Crystal record: ScZnTl (P63/mmc)

This crystal was derived from LaZnTl (P63/mmc) by replacing La by Sc.

Structure relaxed by PBEsol in our DFT code. Relaxed separately: the machine-learned potential MACE-MPA-0 and r2SCAN+D3(BJ)-ATM (our DFT code).

Computing times, on virtual CPUs of a shared Intel Xeon (Granite Rapids) server
Method | k-points | One run
PBEsol (our DFT code) | 9×9×5 | 23 s on 1 CPU
r2SCAN+D3(BJ)-ATM (our DFT code) | 9×9×5 | 22 s on 1 CPU
MACE-MPA-0 | n/a | under 1 s on 1 CPU
One run is the wall time to compute the 6-atom cell from scratch, at fixed geometry with those k-points, plus any analysis of its bands, orbitals and charges, which differs between methods.

A machine-learned potential finds that this structure, once disturbed, distorts and gains at least 29 meV per atom. The density of states is a broadened average over interpolated bands, and can be 20% or more from the value at the Fermi level itself.

The crystal is hexagonal (P63/mmc). Its primitive cell in POSCAR format:
ScZnTl
1.0
4.5682 0 0
-2.2841 3.9562 0
0 0 6.5383
Zn Sc Tl
2 2 2
Direct
0.6667 0.3333 0.25
0.3333 0.6667 0.75
0 0 0
0 0 0.5
0.6667 0.3333 0.75
0.3333 0.6667 0.25

Property | Method and value
Formation energy (eV/atom) | PBEsol gives −0.270, MACE-MPA-0 gives −0.219
Volume per atom (Å³) | PBEsol gives 19.69, MACE-MPA-0 gives 20.72, r2SCAN+D3(BJ)-ATM gives 19.94
Bulk modulus (GPa) | MACE-MPA-0 gives 75
Density of states at E_F (states/eV per atom) | PBEsol gives 0.72, r2SCAN+D3(BJ)-ATM gives 0.63
Highest phonon at Γ (cm⁻¹) | MACE-MPA-0 gives 205

It has no band gap in PBEsol, and the states at the Fermi level are mainly Sc d.

At 0 K, local-orbital PBE in the program SIESTA finds it unstable, with imaginary vibration at the zone centre (down to 66i cm⁻¹).